Crystal record: PtCdS2 (P4/mmm)

PtCdS2 was derived from SnGeTe2 (P4/mmm; itself made from GeTe by substitution) by replacing Te by S, then replacing Ge by Cd, then replacing Sn by Pt.

How was it computed?
We optimised the atoms and lattice with plane-wave PBEsol in VASP, keeping the symmetry. For comparison we relaxed it with the machine-learned potential MACE-MPA-0 and r2SCAN (VASP).

Computing times, on virtual CPUs of a shared server
Method | k-points | One run
PBEsol (VASP) | 9×9×6 | 50 s on 1 CPU
r2SCAN (VASP) | 9×9×6 | 3.4 min on 1 CPU
MACE-MPA-0 | n/a | under 1 s on 1 CPU
One run is the wall time to compute the 4-atom cell from scratch, at fixed geometry with those k-points, plus any analysis of its bands, orbitals and charges, which differs between methods.

A machine-learned potential finds that this structure, once disturbed, distorts and gains at least 289 meV per atom. The density of states is a broadened average over interpolated bands, and can be 20% or more from the value at the Fermi level itself. The formation energy's elemental references include the S8 molecule.

Where are the atoms?
The crystal is tetragonal (P4/mmm). Its primitive cell in extended XYZ format, in Å:
4
Lattice="3.6461 0 0 0 3.6461 0 0 0 5.2147" pbc="T T T"
Cd 0 0 0
Pt 1.823 1.823 2.607
S 0 0 2.607
S 1.823 1.823 0

What is known of its stability?
At 0 K, PBEsol finds no imaginary vibration at the zone centre, though MACE-MPA-0 finds it unstable, with imaginary vibration at the zone centre (down to 69i cm⁻¹).

What does the calculation predict?
Property | PBEsol | MACE-MPA-0 | r2SCAN
Formation energy (eV/atom) | −0.197 | −0.159 | −0.283
Volume per atom (Å³) | 17.33 | 18.53 | 17.91
Bulk modulus (GPa) | 122 | 110 | n/a
Density of states at E_F (states/eV per atom) | 0.32 | n/a | 0.28
Shear modulus (GPa) | 40 | 30 | n/a
Debye temperature from elasticity (K) | 273 | 242 | n/a

It has no band gap in PBEsol, and the states at the Fermi level are mainly Pt d and S p.